Relaxed structures: Ta2NbW2C5

In Ta2NbW2C5 at 10 GPa, every Ta atom was replaced by V or Mo. Each began in the structure of Ta2NbW2C5, and the atoms and the lattice relaxed at 10 GPa within its symmetry.

Ta2NbW2C5 (R-3m), at 10 GPa, relaxed in PBE+rVV10L (VASP):
{"group": "R-3m", "cell": {"a": 3.104, "c": 38.075}, "sites": [["C", "3b", 0, 0, 0.5], ["C", "6c", 0, 0, 0.1016], ["C", "6c", 0, 0, 0.2989], ["Nb", "3a", 0, 0, 0], ["Ta", "6c", 0, 0, 0.401], ["W", "6c", 0, 0, 0.2002]]}

Ta2NbW2C5 (R-3m), at 10 GPa, relaxed in MS2 (VASP):
{"group": "R-3m", "cell": {"a": 3.093, "c": 37.923}, "sites": [["C", "3b", 0, 0, 0.5], ["C", "6c", 0, 0, 0.1015], ["C", "6c", 0, 0, 0.2988], ["Nb", "3a", 0, 0, 0], ["Ta", "6c", 0, 0, 0.4011], ["W", "6c", 0, 0, 0.2002]]}

V2NbW2C5 (R-3m), at 10 GPa, relaxed in PBEsol (Quantum ESPRESSO):
{"group": "R-3m", "cell": {"a": 3.003, "c": 36.703}, "sites": [["C", "3b", 0, 0, 0.5], ["C", "6c", 0, 0, 0.0979], ["C", "6c", 0, 0, 0.2976], ["Nb", "3a", 0, 0, 0], ["V", "6c", 0, 0, 0.4001], ["W", "6c", 0, 0, 0.2017]]}

V2NbW2C5 (R-3m), at 10 GPa, relaxed in MS2 (VASP):
{"group": "R-3m", "cell": {"a": 3.013, "c": 36.91}, "sites": [["C", "3b", 0, 0, 0.5], ["C", "6c", 0, 0, 0.098], ["C", "6c", 0, 0, 0.2976], ["Nb", "3a", 0, 0, 0], ["V", "6c", 0, 0, 0.4], ["W", "6c", 0, 0, 0.2017]]}

Mo2NbW2C5 (R-3m), at 10 GPa, relaxed in PBEsol (Quantum ESPRESSO):
{"group": "R-3m", "cell": {"a": 3.053, "c": 37.508}, "sites": [["C", "3b", 0, 0, 0.5], ["C", "6c", 0, 0, 0.101], ["C", "6c", 0, 0, 0.299], ["Mo", "6c", 0, 0, 0.3999], ["Nb", "3a", 0, 0, 0], ["W", "6c", 0, 0, 0.1994]]}

Mo2NbW2C5 (R-3m), at 10 GPa, relaxed in PBE+rVV10L (VASP):
{"group": "R-3m", "cell": {"a": 3.073, "c": 37.741}, "sites": [["C", "3b", 0, 0, 0.5], ["C", "6c", 0, 0, 0.1011], ["C", "6c", 0, 0, 0.2991], ["Mo", "6c", 0, 0, 0.3998], ["Nb", "3a", 0, 0, 0], ["W", "6c", 0, 0, 0.1994]]}

Mo2NbW2C5 (R-3m), at 10 GPa, relaxed in MS2 (VASP):
{"group": "R-3m", "cell": {"a": 3.067, "c": 37.609}, "sites": [["C", "3b", 0, 0, 0.5], ["C", "6c", 0, 0, 0.1014], ["C", "6c", 0, 0, 0.2991], ["Mo", "6c", 0, 0, 0.3999], ["Nb", "3a", 0, 0, 0], ["W", "6c", 0, 0, 0.1991]]}
